Ti4IrCo (P4/mmm)

The starting structure is a calculated one from the Open Quantum Materials Database.

We optimised the atoms and lattice with plane-wave PBEsol in VASP, keeping the symmetry. We then ran r2SCAN (VASP) and MGGAC (VASP) on the result. For comparison we relaxed it with the machine-learned potential SevenNet-0.

Computing times, on virtual CPUs of a shared Intel Xeon server
Method | k-points | One run
PBEsol (VASP) | 13×13×4 | not given
r2SCAN (VASP) | 13×13×4 | not given
MGGAC (VASP) | 13×13×4 | not given
SevenNet-0 | n/a | under 1 s on 1 CPU
PBEsol+DMFT (w2dynamics) | 12×12×4 | 15 min on 8 CPUs
One run is the wall time to compute the 6-atom cell from scratch, at fixed geometry with those k-points, plus any analysis of its bands, orbitals and charges, which differs between methods. DMFT's k-points and times are for primitive cells, which can have fewer atoms, and one run covers its bands and all the iterations of its loop.

MGGAC is a meta-GGA whose exchange comes from a model hole and depends on the kinetic energy density alone. The density of states is a broadened average over interpolated bands, and can be 20% or more from the value at the Fermi level itself. The spins were started parallel, and another order may lie lower. The k-mesh alone can make changes of about 3% in the density of states, so its trend here is hardly resolved.

{"space_group": "P4/mmm (No. 123)", "abc_angstrom": [2.999, 2.999, 9.553], "angles": [90, 90, 90], "sites": [["Ti", "2g", 0, 0, 0.3331], ["Ti", "2h", 0.5, 0.5, 0.152], ["Co", "1a", 0, 0, 0], ["Ir", "1d", 0.5, 0.5, 0.5]]}

Property | Method and value
Formation energy (eV/atom) | PBEsol gives −0.513, SevenNet-0 gives −0.544
Spin moment per atom (μB) | PBEsol gives 0.03, r2SCAN gives 0.08, MGGAC gives 0.09
Volume per atom (Å³) | PBEsol gives 14.32, SevenNet-0 gives 14.97
Bulk modulus (GPa) | SevenNet-0 gives 184
Density of states at E_F (states/eV per atom) | PBEsol gives 0.63, r2SCAN gives 0.55, MGGAC gives 0.52

It has no band gap in PBEsol, and the states at the Fermi level are mainly Ti d and Co d. With 18×18×6 k-points in place of 13×13×4, PBEsol gives a spin moment per atom of 0.00 μB. Dynamical mean-field theory (PBEsol+DMFT in w2dynamics; U = 7.3 eV and J = 0.88 eV on Co d; U = 3.7 eV and J = 0.57 eV on Ti d) describes the paramagnet at 600 K. Such results depend on U and J. The paramagnet is a Fermi liquid. It has a mass enhancement of 1.3 and no large unscreened d moment.

At 0 K, SevenNet-0 finds no imaginary vibration in a supercell of 24 atoms.